HfTi3C2N2 (Pmm2)

The starting structure is that of TiN (Fm-3m), with 1/2 of the N replaced by C and 1/4 of the Ti replaced by Hf in one ordered arrangement.

We optimised the atoms and lattice with plane-wave PBEsol in VASP, keeping the symmetry. For comparison we relaxed it with the machine-learned potential PET-OMAD-S.

Computing times, on virtual CPUs of a shared server
Method | k-points | One run
PBEsol (VASP) | 12×9×6 | 3.8 min on 1 CPU
r2SCAN (VASP) | 12×9×6 | 4.1 min on 2 CPUs
PET-OMAD-S | n/a | under 1 s on 1 CPU
One run is the wall time to compute the 8-atom cell from scratch, at fixed geometry with those k-points, plus any analysis of its bands, orbitals and charges, which differs between methods.

The density of states is a broadened average over interpolated bands, and can be 20% or more from the value at the Fermi level itself. The formation energy's elemental references include diamond-cubic C.

The crystal is orthorhombic (Pmm2). Its primitive cell in extended XYZ format, in Å:
8
Lattice="0 3.0741 0 4.3175 0 0 0 0 -6.1579" pbc="T T T"
C 2.159 0 -6.105
C 0 1.537 -4.607
N 2.159 0 -3.113
N 0 1.537 -1.565
Ti 0 0 -6.095
Ti 2.159 1.537 -4.623
Ti 0 0 -3.152
Hf 2.159 1.537 -1.529

Formation energy (eV/atom): PBEsol gives −1.473, PET-OMAD-S gives −1.492
Volume per atom (Å³): PBEsol gives 10.22, PET-OMAD-S gives 10.20
Bulk modulus (GPa): PET-OMAD-S gives 253
Density of states at E_F (states/eV per atom): PBEsol gives 0.27

It has no band gap in PBEsol, and the states at the Fermi level are mainly Ti d.

At 0 K, PET-OMAD-S finds no imaginary vibration in a supercell of 32 atoms.